Na2CdGeS4 (I-42m)

Na2CdGeS4 was modelled from Ag2CdGeS4 (I-42m) by replacing Ag by Na.

The geometry is from PBEsol (GPAW, 550 eV cutoff) under symmetry constraints. Values from the hybrid HSE06 (VASP), the machine-learned potential PET-MAD-S 1.6 and r2SCAN (VASP) follow a separate relaxation.

Computing times, on virtual CPUs of a shared Intel Xeon server
Method | k-points | One run
PBEsol (GPAW) | 6×6×6 | 2.4 min on 2 CPUs
r2SCAN (VASP) | 6×6×6 | not given
B1WC (VASP) | 4×4×4 | not given
HSE06 (VASP) | 3×3×3 | not given
RPA@r2SCAN (VASP) | n/a | not given
PET-MAD-S 1.6 | n/a | under 1 s on 1 CPU
One run is the wall time to compute the 8-atom cell from scratch, at fixed geometry with those k-points, plus any analysis of its bands, orbitals and charges, which differs between methods. Semilocal runs correct the energies, forces and stresses of HSE06 (VASP) for a coarse k-mesh, and a single run's time leaves them out. The RPA's time for a cell covers about twenty starts of its program, on the primitive cell and several k-meshes, which count as one run.

The formation energy's elemental references include the S8 molecule. The HSE06 k-mesh is coarse, which can put its gap about 0.1 eV off.

{"space_group": "I-42m (No. 121)", "abc_angstrom": [5.524, 5.524, 12.96], "angles": [90, 90, 90], "sites": [["S", "8i", 0.2742, 0.2742, 0.1056], ["Ge", "2b", 0, 0, 0.5], ["Na", "4d", 0, 0.5, 0.25], ["Cd", "2a", 0, 0, 0]]}

Na has 4 S at 2.71 Å; Cd has 4 S at 2.54 Å; Ge has 4 S at 2.23 Å.

Property | PBEsol | HSE06 | PET-MAD-S 1.6 | r2SCAN
Band gap (eV) | 1.48 | 2.73 | n/a | 2.04
Formation energy (eV/atom) | −0.759 | −0.842 | −0.929 | −0.910
Volume per atom (Å³) | 24.71 | 25.21 | 24.97 | 24.99
Bulk modulus (GPa) | 40 | n/a | 40 | n/a
Harmonic-mean electron mass (m_e) | 0.249 | 0.266 | n/a | 0.271
Harmonic-mean hole mass (m_e) | 1.38 | 1.42 | n/a | 1.46
Shear modulus (GPa) | 7 | n/a | 9 | n/a
Highest TO phonon at Γ (cm⁻¹) | 389 | n/a | 379 | n/a

In PBEsol the gap is indirect; the valence edge is mainly S p.

At 0 K, PBEsol finds no imaginary vibration at the zone centre. The RPA's numerical error is about 5 meV per atom in a crystal with a clear gap and 15 in one without, or at times three times that, so it doesn't resolve smaller differences. In RPA@r2SCAN (VASP), at the PBEsol geometry and so with some strain energy, this crystal's formation energy from the elements is −0.987 eV/atom.